Relaxed structures: RbWCl6

In RbWCl6, one W atom in 4 was replaced by V, Mn or Ta. All runs used one cell of 32 atoms, in which the atoms and the lattice relaxed.

RbWCl6 (R-3m), relaxed in PBEsol:
{"group": "R-3m", "cell": {"a": 9.479, "c": 8.507}, "sites": [["Cl", "18h", 0.1029, 0.5515, 0.3245], ["Rb", "3a", 0, 0, 0], ["W", "3b", 0, 0, 0.5]]}

V substituting for W in RbWCl6 (R-3m), 1 in 4, spin-polarized, relaxed in r2SCAN:
{"group": "R-3m", "cell": {"a": 9.521, "c": 34.536}, "sites": [["Cl", "18h", 0.1028, 0.5514, 0.2052], ["Cl", "18h", 0.1032, 0.5516, 0.7055], ["Cl", "18h", 0.1037, 0.5518, 0.4539], ["Cl", "18h", 0.1046, 0.5523, 0.957], ["Rb", "6c", 0, 0, 0.126], ["Rb", "6c", 0, 0, 0.3824], ["V", "3b", 0, 0, 0.5], ["W", "3a", 0, 0, 0], ["W", "6c", 0, 0, 0.251]]}

V substituting for W in RbWCl6 (R-3m), 1 in 4, spin-polarized, relaxed in PBEsol:
{"group": "R-3m", "cell": {"a": 9.431, "c": 34.146}, "sites": [["Cl", "18h", 0.1024, 0.5512, 0.4545], ["Cl", "18h", 0.1025, 0.5512, 0.706], ["Cl", "18h", 0.1033, 0.5516, 0.9572], ["Cl", "18h", 0.1042, 0.5521, 0.2053], ["Rb", "6c", 0, 0, 0.1262], ["Rb", "6c", 0, 0, 0.382], ["V", "3b", 0, 0, 0.5], ["W", "3a", 0, 0, 0], ["W", "6c", 0, 0, 0.251]]}

Mn substituting for W in RbWCl6 (R-3m), 1 in 4, spin-polarized, relaxed in r2SCAN:
{"group": "R-3m", "cell": {"a": 9.52, "c": 34.364}, "sites": [["Cl", "18h", 0.1031, 0.5515, 0.2057], ["Cl", "18h", 0.1037, 0.5518, 0.9539], ["Cl", "18h", 0.1048, 0.5524, 0.4573], ["Cl", "18h", 0.1067, 0.5534, 0.7051], ["Mn", "3a", 0, 0, 0], ["Rb", "6c", 0, 0, 0.1178], ["Rb", "6c", 0, 0, 0.3737], ["W", "3b", 0, 0, 0.5], ["W", "6c", 0, 0, 0.2489]]}

Mn substituting for W in RbWCl6 (R-3m), 1 in 4, spin-polarized, relaxed in PBEsol:
{"group": "R-3m", "cell": {"a": 9.425, "c": 34.088}, "sites": [["Cl", "18h", 0.1024, 0.5512, 0.9539], ["Cl", "18h", 0.1024, 0.5512, 0.2061], ["Cl", "18h", 0.1035, 0.5518, 0.4578], ["Cl", "18h", 0.1067, 0.5533, 0.705], ["Mn", "3a", 0, 0, 0], ["Rb", "6c", 0, 0, 0.1166], ["Rb", "6c", 0, 0, 0.3731], ["W", "3b", 0, 0, 0.5], ["W", "6c", 0, 0, 0.2485]]}

Ta substituting for W in RbWCl6 (R-3m), 1 in 4, relaxed in r2SCAN:
{"group": "R-3m", "cell": {"a": 9.597, "c": 34.514}, "sites": [["Cl", "18h", 0.1025, 0.5512, 0.7064], ["Cl", "18h", 0.1047, 0.5524, 0.456], ["Cl", "18h", 0.1048, 0.5524, 0.2057], ["Cl", "18h", 0.1049, 0.5525, 0.9555], ["Rb", "6c", 0, 0, 0.1252], ["Rb", "6c", 0, 0, 0.375], ["Ta", "3a", 0, 0, 0], ["W", "3b", 0, 0, 0.5], ["W", "6c", 0, 0, 0.2497]]}

Ta substituting for W in RbWCl6 (R-3m), 1 in 4, relaxed in PBEsol:
{"group": "R-3m", "cell": {"a": 9.54, "c": 34.122}, "sites": [["Cl", "18h", 0.1019, 0.5509, 0.2067], ["Cl", "18h", 0.1043, 0.5521, 0.706], ["Cl", "18h", 0.1044, 0.5522, 0.9564], ["Cl", "18h", 0.1046, 0.5523, 0.4558], ["Rb", "6c", 0, 0, 0.125], ["Rb", "6c", 0, 0, 0.375], ["Ta", "3b", 0, 0, 0.5], ["W", "3a", 0, 0, 0], ["W", "6c", 0, 0, 0.2504]]}
